Relaxed structures: RbSnBi

One point defect at a time was put into RbSnBi: Rb vacancy; Sn vacancy; O interstitial. The perfect cell has 24 atoms. Its lattice was held, and the atoms relaxed.

RbSnBi (P63mc), relaxed in r2SCAN+D3(BJ):
{"group": "P6_3mc", "cell": {"a": 4.548, "c": 13.472}, "sites": [["Bi", "2b", "1/3", "2/3", 0.1944], ["Rb", "2b", "1/3", "2/3", 0.5004], ["Sn", "2a", 0, 0, 0.3015]]}

A neutral Rb vacancy in RbSnBi (P63mc), 24-atom cell, relaxed in r2SCAN:
{"group": "P3m1", "cell": {"a": 9.157, "c": 13.626}, "sites": [["Bi", "1a", 0, 0, 0.3052], ["Bi", "1c", "2/3", "1/3", 0.8023], ["Bi", "3d", 0.1645, 0.329, 0.8047], ["Bi", "3d", 0.5009, 0.0019, 0.3049], ["Rb", "1c", "2/3", "1/3", 0.4992], ["Rb", "3d", 0.0006, 0.5003, 0.9998], ["Rb", "3d", 0.1676, 0.3352, 0.4992], ["Sn", "1b", "1/3", "2/3", 0.2034], ["Sn", "1b", "1/3", "2/3", 0.7026], ["Sn", "3d", 0.3298, 0.1649, 0.1987], ["Sn", "3d", 0.3323, 0.1662, 0.6986]]}

A neutral Rb vacancy in RbSnBi (P63mc), 24-atom cell, relaxed in PBEsol:
{"group": "P3m1", "cell": {"a": 9.07, "c": 13.437}, "sites": [["Bi", "1a", 0, 0, 0.3061], ["Bi", "1c", "2/3", "1/3", 0.8037], ["Bi", "3d", 0.1637, 0.3274, 0.806], ["Bi", "3d", 0.5014, 0.0027, 0.3052], ["Rb", "1c", "2/3", "1/3", 0.4991], ["Rb", "3d", 0.0008, 0.5004, 0.9996], ["Rb", "3d", 0.1678, 0.3356, 0.4991], ["Sn", "1b", "1/3", "2/3", 0.2032], ["Sn", "1b", "1/3", "2/3", 0.7044], ["Sn", "3d", 0.3292, 0.1646, 0.1972], ["Sn", "3d", 0.333, 0.1665, 0.6977]]}

A neutral Rb vacancy in RbSnBi (P63mc), 24-atom cell, relaxed in r2SCAN+D3(BJ):
{"group": "P3m1", "cell": {"a": 9.097, "c": 13.472}, "sites": [["Bi", "1a", 0, 0, 0.3061], ["Bi", "1c", "2/3", "1/3", 0.8032], ["Bi", "3d", 0.1636, 0.3273, 0.8066], ["Bi", "3d", 0.5013, 0.0027, 0.3047], ["Rb", "1c", "2/3", "1/3", 0.4993], ["Rb", "3d", 0.0009, 0.5005, 0.9996], ["Rb", "3d", 0.1681, 0.3362, 0.4993], ["Sn", "1b", "1/3", "2/3", 0.2026], ["Sn", "1b", "1/3", "2/3", 0.7042], ["Sn", "3d", 0.3285, 0.1642, 0.1969], ["Sn", "3d", 0.3322, 0.1661, 0.6981]]}

A neutral Sn vacancy in RbSnBi (P63mc), 24-atom cell, relaxed in r2SCAN:
{"group": "P3m1", "cell": {"a": 9.157, "c": 13.626}, "sites": [["Bi", "1a", 0, 0, 0.303], ["Bi", "1c", "2/3", "1/3", 0.808], ["Bi", "3d", 0.0118, 0.5059, 0.2975], ["Bi", "3d", 0.1672, 0.3344, 0.807], ["Rb", "1a", 0, 0, 0.0017], ["Rb", "1c", "2/3", "1/3", 0.4932], ["Rb", "3d", 0.0008, 0.5004, 0.0036], ["Rb", "3d", 0.1665, 0.3331, 0.4992], ["Sn", "1b", "1/3", "2/3", 0.7007], ["Sn", "3d", 0.3341, 0.1671, 0.7019], ["Sn", "3d", 0.3357, 0.1678, 0.1992]]}

A neutral Sn vacancy in RbSnBi (P63mc), 24-atom cell, relaxed in PBEsol:
{"group": "P3m1", "cell": {"a": 9.07, "c": 13.437}, "sites": [["Bi", "1b", "1/3", "2/3", 0.8089], ["Bi", "1c", "2/3", "1/3", 0.3046], ["Bi", "3d", 0.1557, 0.3114, 0.2971], ["Bi", "3d", 0.3329, 0.1664, 0.8079], ["Rb", "1b", "1/3", "2/3", 0.4879], ["Rb", "1c", "2/3", "1/3", 0.0023], ["Rb", "3d", 0.1665, 0.3331, 0.0032], ["Rb", "3d", 0.334, 0.167, 0.5007], ["Sn", "1a", 0, 0, 0.7004], ["Sn", "3d", 0.0015, 0.5007, 0.7008], ["Sn", "3d", 0.0028, 0.5014, 0.1996]]}

A neutral Sn vacancy in RbSnBi (P63mc), 24-atom cell, relaxed in r2SCAN+D3(BJ):
{"group": "P3m1", "cell": {"a": 9.097, "c": 13.472}, "sites": [["Bi", "1a", 0, 0, 0.3043], ["Bi", "1c", "2/3", "1/3", 0.8098], ["Bi", "3d", 0.0171, 0.5086, 0.2972], ["Bi", "3d", 0.167, 0.334, 0.8074], ["Rb", "1a", 0, 0, 0.0016], ["Rb", "1c", "2/3", "1/3", 0.4907], ["Rb", "3d", 0.0032, 0.5016, 0.0041], ["Rb", "3d", 0.1665, 0.3329, 0.4999], ["Sn", "1b", "1/3", "2/3", 0.7], ["Sn", "3d", 0.3353, 0.1677, 0.701], ["Sn", "3d", 0.3355, 0.1678, 0.1989]]}

A neutral O interstitial in RbSnBi (P63mc), 24-atom cell, relaxed in r2SCAN:
{"group": "P3m1", "cell": {"a": 9.157, "c": 13.626}, "sites": [["Bi", "1b", "1/3", "2/3", 0.8029], ["Bi", "1c", "2/3", "1/3", 0.3032], ["Bi", "3d", 0.1668, 0.3336, 0.2972], ["Bi", "3d", 0.3487, 0.1743, 0.8011], ["O", "1a", 0, 0, 0.5799], ["Rb", "1b", "1/3", "2/3", 0.4877], ["Rb", "1c", "2/3", "1/3", 0.0036], ["Rb", "3d", 0.1673, 0.3347, 0.9975], ["Rb", "3d", 0.31, 0.155, 0.4984], ["Sn", "1a", 0, 0, 0.1924], ["Sn", "1a", 0, 0, 0.7226], ["Sn", "3d", 0.0062, 0.5031, 0.6912], ["Sn", "3d", 0.5013, 0.0026, 0.1938]]}

A neutral O interstitial in RbSnBi (P63mc), 24-atom cell, relaxed in PBEsol:
{"group": "P3m1", "cell": {"a": 9.07, "c": 13.437}, "sites": [["Bi", "1b", "1/3", "2/3", 0.8044], ["Bi", "1c", "2/3", "1/3", 0.3043], ["Bi", "3d", 0.1666, 0.3332, 0.2979], ["Bi", "3d", 0.3512, 0.1756, 0.802], ["O", "1a", 0, 0, 0.5782], ["Rb", "1b", "1/3", "2/3", 0.4872], ["Rb", "1c", "2/3", "1/3", 0.0045], ["Rb", "3d", 0.1673, 0.3345, 0.9971], ["Rb", "3d", 0.3104, 0.1552, 0.4988], ["Sn", "1a", 0, 0, 0.1912], ["Sn", "1a", 0, 0, 0.7235], ["Sn", "3d", 0.0073, 0.5036, 0.69], ["Sn", "3d", 0.5013, 0.0027, 0.1931]]}

A neutral O interstitial in RbSnBi (P63mc), 24-atom cell, relaxed in r2SCAN+D3(BJ):
{"group": "P3m1", "cell": {"a": 9.097, "c": 13.472}, "sites": [["Bi", "1b", "1/3", "2/3", 0.8033], ["Bi", "1c", "2/3", "1/3", 0.3043], ["Bi", "3d", 0.1667, 0.3334, 0.2981], ["Bi", "3d", 0.3494, 0.1747, 0.8021], ["O", "1a", 0, 0, 0.5789], ["Rb", "1b", "1/3", "2/3", 0.4879], ["Rb", "1c", "2/3", "1/3", 0.0038], ["Rb", "3d", 0.1673, 0.3346, 0.9972], ["Rb", "3d", 0.3116, 0.1558, 0.498], ["Sn", "1a", 0, 0, 0.1918], ["Sn", "1a", 0, 0, 0.7231], ["Sn", "3d", 0.0061, 0.5031, 0.6902], ["Sn", "3d", 0.5013, 0.0025, 0.1933]]}
